Relaxed structures: NbAl3

Films of NbAl3 with (100) faces were cut to different thicknesses. Each has the bulk's composition, and bare surfaces. The in-plane lattice was held at the bulk's, and all atoms relaxed.

The (100) surface of NbAl3 (I4/mmm), 5.8 Å film, relaxed in PBEsol (VASP):
12
Lattice="8.5666 0 0 0 3.8232 0 0 0 16.8341" pbc="T T F"
Al 2.221 0 6.487
Al 6.345 0 6.487
Al 0 1.912 6.543
Nb 4.283 1.912 6.562
Nb 0 0 8.417
Al 4.283 0 8.417
Al 2.15 1.912 8.417
Al 6.416 1.912 8.417
Al 2.221 0 10.347
Al 6.345 0 10.347
Al 0 1.912 10.291
Nb 4.283 1.912 10.272

The (100) surface of NbAl3 (I4/mmm), 7.7 Å film, relaxed in PBEsol (VASP):
16
Lattice="8.5666 0 0 0 3.8232 0 0 0 18.7511" pbc="T T F"
Al 2.214 0 6.494
Al 6.353 0 6.494
Al 0 1.912 6.517
Nb 4.283 1.912 6.6
Nb 0 0 8.415
Al 4.283 0 8.441
Al 2.131 1.912 8.392
Al 6.436 1.912 8.392
Al 0 1.912 10.31
Nb 4.283 1.912 10.336
Al 2.152 0 10.359
Al 6.414 0 10.359
Nb 0 0 12.151
Al 4.283 0 12.234
Al 2.07 1.912 12.258
Al 6.497 1.912 12.258
